Magnetic moments of GdPb2Sn3 (P-421m)

The starting structure is that of NaSn5 (P-421m), with Na replaced by Gd, and the Sn on one of its sites replaced by Pb.

VASP relaxed the atoms and the lattice in PBE+U, with PBE PAW potentials (Sn_d, Gd, Pb_d), a 520 eV cutoff, Gaussian smearing of 0.1 eV, U = 6 eV on Gd f and 4×4×2 k-points along the computed cell's own vectors. The spins are collinear and spin–orbit coupling is left out, so no moment has an orbital part. An atom's moment is the part within a sphere round it, so the atoms' moments needn't add up to the cell's. In a test, a search of spin orders like the one below ended with antiparallel spins for three in four known antiferromagnets, and with parallel ones for seven in eight ferromagnets.

Computing times, on virtual CPUs of a shared server
Method | k-points | Work | Runs | Total CPU time
PBE+U (VASP) | 4×4×2 | 1 cell of 12 atoms, relaxed | 23 | 51 h
A total includes any relaxation, mostly from another method's geometry, and further runs for band edges, spin states, other properties or references, whose cells and meshes can differ.

A machine-learned potential finds that the relaxed structure, once disturbed, distorts and gains about 369 meV per atom or more. The atoms moved far, or the cell changed much in shape, as it relaxed. So its bonds may not be those of the starting structure. The PBE+U formation energy is against the pure elements, each relaxed by the same method, and has no fitted corrections. In a test on known compounds, such values lay typically 0.05 eV per atom from measured enthalpies, and over 0.18 in one case of ten.

The crystal is tetragonal, P-421m (No. 113), with a = 6.159 Å, c = 13.381 Å. These and the sites are of the conventional cell, and the computed one has 12 atoms.

Element | Site | Position | Spin moment in PBE+U (μB)
Sn | 4e | 0.6637, 0.1637, 0.1225 | −0.01
Sn | 2a | 0, 0, 0 | −0.01
Gd | 2c | 0, 1/2, 0.4526 | 7.05
Pb | 4e | 0.1763, 0.3237, 0.6557 | 0.00

Property | Method and value
Net spin moment of the 12-atom cell | PBE+U gives 15.14 μB
Formation energy | PBE+U gives 0.234 eV/atom
Volume | PBE+U gives 42.30 Å³ per atom

In PBE+U the state given has parallel spins, and no gap or one of under 0.1 eV. Its spins started with sizes of 7 μB on Gd. The crystal was first relaxed from a start with parallel spins, and two other patterns of signs were then tried at that geometry. The first state is the one given. The nearest other had antiparallel spins that cancel, and lay 7 meV per atom of Gd above it. So small a difference leaves the true order open. The relaxation kept the symmetry of the atoms and their starting spins. Any distortions of under 0.02 Å were then averaged out.

As the formation energy is positive, the crystal is unstable against its elements in this method.